Relaxed structures: LaAgGeTe3

In LaAgGeTe3, one Te atom in 12 (next to 3 Ge and 2 La) was replaced by Br or Sb. All runs used one cell of 24 atoms, in which the atoms and the lattice relaxed.

LaAgGeTe3 (P21/m), relaxed in r2SCAN:
{"group": "P2_1/m", "cell": {"a": 8.844, "b": 4.33, "c": 9.685, "beta": 102.64}, "sites": [["Ag", "2e", 0.0814, 0.75, 0.0779], ["Ge", "2e", 0.3368, 0.25, 0.3607], ["La", "2e", 0.1803, 0.75, 0.7399], ["Te", "2e", 0.1035, 0.75, 0.3761], ["Te", "2e", 0.2586, 0.25, 0.0007], ["Te", "2e", 0.4279, 0.25, 0.6546]]}

LaAgGeTe3 (P21/m), relaxed in PBEsol:
{"group": "P2_1/m", "cell": {"a": 8.587, "b": 4.269, "c": 9.493, "beta": 102.42}, "sites": [["Ag", "2e", 0.0797, 0.75, 0.0822], ["Ge", "2e", 0.337, 0.25, 0.3532], ["La", "2e", 0.1802, 0.75, 0.7463], ["Te", "2e", 0.1015, 0.75, 0.3799], ["Te", "2e", 0.2649, 0.25, 0.0111], ["Te", "2e", 0.4269, 0.25, 0.6572]]}

LaAgGeTe3 (P21/m), relaxed in r2SCAN+rVV10:
{"group": "P2_1/m", "cell": {"a": 8.705, "b": 4.312, "c": 9.618, "beta": 103.3}, "sites": [["Ag", "2e", 0.0817, 0.75, 0.0789], ["Ge", "2e", 0.3347, 0.25, 0.3578], ["La", "2e", 0.1853, 0.75, 0.7438], ["Te", "2e", 0.1002, 0.75, 0.377], ["Te", "2e", 0.265, 0.25, 0.0072], ["Te", "2e", 0.4309, 0.25, 0.6562]]}

LaAgGeTe3 (P21/m), relaxed in HSE06:
{"group": "P2_1/m", "cell": {"a": 8.806, "b": 4.321, "c": 9.672, "beta": 102.37}, "sites": [["Ag", "2e", 0.0836, 0.75, 0.0809], ["Ge", "2e", 0.3361, 0.25, 0.3583], ["La", "2e", 0.1798, 0.75, 0.7391], ["Te", "2e", 0.1027, 0.75, 0.3782], ["Te", "2e", 0.2576, 0.25, 0.9986], ["Te", "2e", 0.4262, 0.25, 0.6518]]}

LaAgGeTe3 (P21/m), relaxed in HSEsol:
{"group": "P2_1/m", "cell": {"a": 8.646, "b": 4.277, "c": 9.532, "beta": 102.8}, "sites": [["Ag", "2e", 0.0824, 0.75, 0.0815], ["Ge", "2e", 0.3355, 0.25, 0.3556], ["La", "2e", 0.1827, 0.75, 0.7428], ["Te", "2e", 0.1011, 0.75, 0.3786], ["Te", "2e", 0.2617, 0.25, 0.0058], ["Te", "2e", 0.4286, 0.25, 0.6544]]}

Br substituting for Te (next to 3 Ge and 2 La) in LaAgGeTe3 (P21/m), 1 in 12, relaxed in r2SCAN:
24
Lattice="0 -8.6072 0 8.7853 0 -0.1144 -2.1212 4.3036 9.4935" pbc="T T T"
Te 2.299 -7.554 0.016
Te 2.299 -3.205 0.016
Ag 0.574 -5.379 0.734
Ag 0.547 -1.076 0.728
La 6.577 -7.468 2.312
La 6.577 -3.291 2.312
Br 4.507 -5.379 3.117
Te 4.305 -1.076 3.187
Ge 2.091 -3.081 3.363
Ge 2.091 0.929 3.363
Te 0.115 -5.379 3.529
Te 0.102 -1.076 3.565
Te 6.569 -3.229 5.812
Te 6.569 1.077 5.812
Ge 4.532 -1.076 5.992
Te 2.394 -3.216 6.152
Te 2.394 1.064 6.152
Ge 4.419 -5.379 6.439
La 0.043 -5.379 6.987
La 0.035 -1.076 7.077
Ag 6.12 -3.223 8.632
Ag 6.12 1.072 8.632
Te 4.366 -1.076 9.292
Te 4.325 3.228 9.33

Br substituting for Te (next to 3 Ge and 2 La) in LaAgGeTe3 (P21/m), 1 in 12, relaxed in PBEsol:
24
Lattice="0 -8.4901 0 8.5051 0 -0.0822 -2.0208 4.245 9.3348" pbc="T T T"
Te 2.258 -7.447 0.107
Te 2.258 -3.165 0.107
Ag 0.521 -5.306 0.749
Ag 0.506 -1.061 0.772
La 6.392 -7.375 2.246
La 6.392 -3.238 2.246
Br 4.347 -5.306 3.114
Te 4.2 -1.061 3.147
Ge 2.056 -3.058 3.245
Ge 2.056 0.936 3.245
Te 0.109 -5.306 3.508
Te 0.071 -1.061 3.553
Te 6.419 -3.181 5.713
Te 6.419 1.058 5.713
Ge 4.358 -1.061 5.984
Te 2.329 -3.182 6.069
Te 2.329 1.059 6.069
Ge 4.359 -5.306 6.279
La 0.065 -5.306 6.951
La 0.067 -1.061 7.016
Ag 5.957 -3.194 8.475
Ag 5.957 1.071 8.475
Te 4.211 -1.061 9.095
Te 4.175 3.184 9.154

Br substituting for Te (next to 3 Ge and 2 La) in LaAgGeTe3 (P21/m), 1 in 12, relaxed in r2SCAN+rVV10:
24
Lattice="0 -8.579 0 8.6342 0 -0.1591 -2.1339 4.2895 9.431" pbc="T T T"
Te 2.312 -7.526 0.054
Te 2.312 -3.198 0.054
Ag 0.568 -5.362 0.734
Ag 0.546 -1.072 0.731
La 6.415 -7.448 2.228
La 6.415 -3.276 2.228
Br 4.362 -5.362 3.069
Te 4.199 -1.072 3.138
Ge 2.023 -3.08 3.297
Ge 2.023 0.935 3.297
Te 0.071 -5.362 3.511
Te 0.046 -1.072 3.547
Te 6.453 -3.222 5.729
Te 6.453 1.078 5.729
Ge 4.418 -1.072 5.952
Te 2.336 -3.205 6.094
Te 2.336 1.06 6.094
Ge 4.339 -5.362 6.33
La 0.042 -5.362 6.975
La 0.033 -1.072 7.052
Ag 5.968 -3.213 8.531
Ag 5.968 1.069 8.531
Te 4.197 -1.072 9.157
Te 4.167 3.217 9.201

Br substituting for Te (next to 3 Ge and 2 La) in LaAgGeTe3 (P21/m), 1 in 12, relaxed in HSE06:
24
Lattice="0 -8.5772 0 8.7627 0 -0.0841 -2.0831 4.2886 9.4847" pbc="T T T"
Te 2.272 -7.529 -0.004
Te 2.272 -3.192 -0.004
Ag 0.574 -5.361 0.761
Ag 0.543 -1.072 0.765
La 6.589 -7.436 2.351
La 6.589 -3.286 2.351
Br 4.506 -5.361 3.163
Te 4.319 -1.072 3.224
Ge 2.106 -3.074 3.35
Ge 2.106 0.93 3.35
Te 0.134 -5.361 3.549
Te 0.116 -1.072 3.591
Te 6.585 -3.22 5.815
Te 6.585 1.076 5.815
Ge 4.531 -1.072 6.026
Te 2.402 -3.205 6.137
Te 2.402 1.061 6.137
Ge 4.435 -5.361 6.467
La 0.061 -5.361 6.975
La 0.052 -1.072 7.06
Ag 6.117 -3.218 8.614
Ag 6.117 1.074 8.614
Te 4.394 -1.072 9.326
Te 4.346 3.216 9.372

Sb substituting for Te (next to 3 Ge and 2 La) in LaAgGeTe3 (P21/m), 1 in 12, spin-polarized, relaxed in r2SCAN:
24
Lattice="0 -8.6875 0 8.8633 0 -0.0544 -2.0726 4.3438 9.4202" pbc="T T T"
Ag 0.545 -5.43 0.717
Ag 0.583 -1.086 0.738
La 6.773 -3.248 2.438
La 6.773 1.077 2.438
Te 4.357 -1.086 3.197
Ge 2.447 -3.412 3.326
Ge 2.447 1.24 3.326
Sb 4.406 -5.43 3.381
Te 0.15 -5.43 3.53
Te 0.079 -1.086 3.51
Te 6.604 -3.252 5.836
Te 6.604 1.08 5.836
Ge 4.617 -1.086 5.966
Te 2.414 -3.274 6.107
Te 2.414 1.102 6.107
Ge 4.311 -5.43 6.209
La 0.011 -5.43 6.913
La 0.011 -1.086 6.893
Ag 6.216 -3.255 8.66
Ag 6.216 1.083 8.66
Te 4.491 3.258 9.328
Te 0.202 -3.249 9.369
Te 4.47 -1.086 9.377
Te 0.202 1.077 9.369

Sb substituting for Te (next to 3 Ge and 2 La) in LaAgGeTe3 (P21/m), 1 in 12, spin-polarized, relaxed in PBEsol:
24
Lattice="0 -8.558 0 8.5814 0 -0.0125 -1.9633 4.279 9.2435" pbc="T T T"
Te 2.224 -7.48 0.062
Te 2.224 -3.218 0.062
Ag 0.487 -5.349 0.748
Ag 0.51 -1.07 0.75
La 6.58 -3.197 2.377
La 6.58 1.058 2.377
Ge 2.356 -3.323 3.209
Te 4.253 -1.07 3.163
Ge 2.356 1.184 3.209
Sb 4.309 -5.349 3.268
Te 0.156 -5.349 3.508
Te 0.12 -1.07 3.5
Te 6.456 -3.22 5.731
Te 6.456 1.08 5.731
Te 2.362 -3.217 6.027
Ge 4.408 -1.07 5.975
Te 2.362 1.077 6.027
Ge 4.358 -5.349 6.062
La 0.054 -1.07 6.846
La 0.057 -5.349 6.861
Ag 6.058 -3.201 8.493
Ag 6.058 1.061 8.493
Te 4.305 -1.07 9.147
Te 4.333 3.209 9.145

Sb substituting for Te (next to 3 Ge and 2 La) in LaAgGeTe3 (P21/m), 1 in 12, spin-polarized, relaxed in r2SCAN+rVV10:
24
Lattice="0 -8.6403 0 8.7126 0 -0.1046 -2.0912 4.3201 9.3487" pbc="T T T"
Te 2.28 -7.552 0.005
Te 2.28 -3.249 0.005
Ag 0.53 -5.4 0.725
Ag 0.559 -1.08 0.742
La 6.596 -3.231 2.34
La 6.596 1.071 2.34
Te 4.236 -1.08 3.132
Sb 4.285 -5.4 3.277
Ge 2.34 -3.374 3.257
Ge 2.34 1.214 3.257
Te 0.094 -5.4 3.512
Te 0.038 -1.08 3.5
Te 6.489 -3.246 5.741
Te 6.489 1.086 5.741
Ge 4.468 -1.08 5.92
Ge 4.319 -5.4 6.086
Te 2.368 -3.25 6.056
Te 2.368 1.09 6.056
La 0.025 -5.4 6.896
La 0.024 -1.08 6.88
Ag 6.062 -3.234 8.54
Ag 6.062 1.074 8.54
Te 4.291 -1.08 9.202
Te 4.316 3.24 9.18

Sb substituting for Te (next to 3 Ge and 2 La) in LaAgGeTe3 (P21/m), 1 in 12, spin-polarized, relaxed in HSE06:
24
Lattice="0 -8.6692 0 8.8208 0 -0.033 -2.04 4.3346 9.419" pbc="T T T"
Te 6.508 -5.418 0
Ag 0.552 -5.418 0.742
Ag 0.6 -1.084 0.761
La 6.757 -3.241 2.466
La 6.757 1.073 2.466
Te 4.362 -1.084 3.244
Ge 2.447 -3.404 3.314
Ge 2.447 1.237 3.314
Sb 4.413 -5.418 3.428
Te 0.156 -5.418 3.548
Te 0.097 -1.084 3.524
Te 6.59 -3.248 5.834
Te 6.59 1.081 5.834
Ge 4.609 -1.084 6.009
Te 2.409 -3.27 6.085
Te 2.409 1.102 6.085
Ge 4.299 -5.418 6.261
La 0.02 -5.418 6.908
La 0.02 -1.084 6.882
Ag 6.185 -3.249 8.645
Ag 6.185 1.082 8.645
Te 0.215 -3.239 9.345
Te 0.215 1.072 9.345
Te 4.488 3.251 9.367

Sb substituting for Te (next to 3 Ge and 2 La) in LaAgGeTe3 (P21/m), 1 in 12, spin-polarized, relaxed in HSEsol:
24
Lattice="0 -8.5911 0 8.659 0 -0.047 -2.0178 4.2955 9.2871" pbc="T T T"
Ag 0.53 -5.369 0.739
Ag 0.566 -1.074 0.746
La 6.623 -3.212 2.4
La 6.623 1.064 2.4
Ge 2.379 -3.357 3.229
Te 4.267 -1.074 3.173
Ge 2.379 1.209 3.229
Sb 4.32 -5.369 3.357
Te 0.144 -5.369 3.504
Te 0.103 -1.074 3.48
Te 6.47 -3.224 5.741
Te 6.47 1.077 5.741
Ge 4.487 -1.074 5.935
Te 2.366 -3.234 6
Te 2.366 1.086 6
Ge 4.234 -5.369 6.165
La 0.02 -5.369 6.834
La 0.021 -1.074 6.818
Ag 6.067 -3.212 8.509
Ag 6.067 1.064 8.509
Te 4.35 -1.074 9.227
Te 4.384 3.222 9.183
Te 0.212 -3.212 9.267
Te 0.212 1.064 9.267
